Relaxed structures: WMoSeTe3

Biaxial strain was applied to WMoSeTe3 in the (0001) plane. Positive strain is tensile. The atoms and the rest of the lattice relaxed, so that the only stress is the imposed one.

WMoSeTe3 (P3m1), -1% biaxial strain in the (0001) plane, relaxed in rev-vdW-DF2 (VASP):
{"group": "P3m1", "cell": {"a": 3.442, "c": 13.876}, "sites": [["Mo", "1c", "2/3", "1/3", 0.2607], ["Se", "1a", 0, 0, 0.377], ["Te", "1a", 0, 0, 0.1263], ["Te", "1c", "2/3", "1/3", 0.6112], ["Te", "1c", "2/3", "1/3", 0.8794], ["W", "1a", 0, 0, 0.7454]]}

WMoSeTe3 (P3m1), -2% biaxial strain in the (0001) plane, relaxed in rev-vdW-DF2 (VASP):
{"group": "P3m1", "cell": {"a": 3.408, "c": 13.948}, "sites": [["Mo", "1c", "2/3", "1/3", 0.2607], ["Se", "1a", 0, 0, 0.3773], ["Te", "1a", 0, 0, 0.126], ["Te", "1c", "2/3", "1/3", 0.6108], ["Te", "1c", "2/3", "1/3", 0.8798], ["W", "1a", 0, 0, 0.7454]]}

WMoSeTe3 (P3m1), -3% biaxial strain in the (0001) plane, relaxed in rev-vdW-DF2 (VASP):
{"group": "P3m1", "cell": {"a": 3.373, "c": 14.021}, "sites": [["Mo", "1c", "2/3", "1/3", 0.2608], ["Se", "1a", 0, 0, 0.3776], ["Te", "1a", 0, 0, 0.1257], ["Te", "1c", "2/3", "1/3", 0.6104], ["Te", "1c", "2/3", "1/3", 0.8801], ["W", "1a", 0, 0, 0.7454]]}

WMoSeTe3 (P3m1), -3% biaxial strain in the (0001) plane, other dimensions held, relaxed in rev-vdW-DF2 (VASP):
{"group": "P3m1", "cell": {"a": 3.373, "c": 13.812}, "sites": [["Mo", "1c", "2/3", "1/3", 0.2607], ["Se", "1a", 0, 0, 0.3792], ["Te", "1a", 0, 0, 0.1239], ["Te", "1c", "2/3", "1/3", 0.6087], ["Te", "1c", "2/3", "1/3", 0.882], ["W", "1a", 0, 0, 0.7455]]}
